Crystal record: ZnTiH6 (R-3m)

This crystal was modelled from ZnTiF6 (R-3) by replacing F by H.

Method
The geometry is from r2SCAN (VASP, 520 eV cutoff) under symmetry constraints. Single-point runs followed with RPA@r2SCAN (VASP). Values from PBEsol (VASP) follow a separate relaxation.

Computing times, on virtual CPUs of a shared Intel Xeon server
Method | k-points | One run
r2SCAN (VASP) | 9×9×9 | not given
r2SCAN (GPAW) | 9×9×9 | 5 min on 2 CPUs
PBEsol (VASP) | 9×9×9 | not given
rSCAN (GPAW) | 9×9×9 | 4.5 min on 2 CPUs
MS-B86bl (VASP) | 9×9×9 | not given
HSE06 (VASP) | 5×5×5 | not given
RPA@r2SCAN (VASP) | n/a | not given
PBEsol+DMFT (w2dynamics) | 10×10×10 | not given
One run is the wall time to compute the 8-atom cell from scratch, at fixed geometry with those k-points, plus any analysis of its bands, orbitals and charges, which differs between methods. The RPA's time for a cell covers about twenty starts of its program, on the primitive cell and several k-meshes, which count as one run. DMFT's k-points and times are for primitive cells, which can have fewer atoms, and one run covers its bands and all the iterations of its loop.

An atom moved by 0.9 Å as the cell relaxed, so its bonds may not be those that it was built with. The cell's proportions changed by 36% as it relaxed. A machine-learned potential finds that this structure, once disturbed, distorts and gains at least 285 meV per atom. The RPA's numerical error is about 5 meV per atom in a crystal with a clear gap and 15 in one without, or at times three times that, so it doesn't resolve smaller differences. The density of states is a broadened average over interpolated bands, and can be 20% or more from the value at the Fermi level itself.

Properties
Method | Formation energy (eV/atom) | Volume per atom (Å³) | Density of states at E_F (states/eV per atom)
r2SCAN | 0.297 | 6.44 | 0.29
PBEsol | 0.191 | 6.26 | 0.33
RPA@r2SCAN | 0.407 | n/a | n/a

It has no band gap in r2SCAN, and the states at the Fermi level are mainly Ti d. Dynamical mean-field theory (PBEsol+DMFT in w2dynamics; U = 4.6 eV and J = 0.57 eV on Ti d) describes the paramagnet at 600 K. Such results depend on U and J. The paramagnet is a Fermi liquid. It has a mass enhancement of 1.2 and no large unscreened d moment.

Stability
At 0 K, the machine-learned potential PET-MAD-S 1.6 finds it unstable, with imaginary vibration at the zone centre (down to 649i cm⁻¹). In r2SCAN it is unstable against its elements.

Structure
The crystal is trigonal (R-3m). Its primitive cell in POSCAR format:
ZnTiH6
1.0
1.8683 1.0787 4.2577
-1.8683 1.0787 4.2577
0 -2.1573 4.2577
H Ti Zn
6 1 1
Direct
0.9168 0.4686 0.9168
0.0832 0.5314 0.0832
0.4686 0.9168 0.9168
0.5314 0.0832 0.0832
0.9168 0.9168 0.4686
0.0832 0.0832 0.5314
0.5 0.5 0.5
0 0 0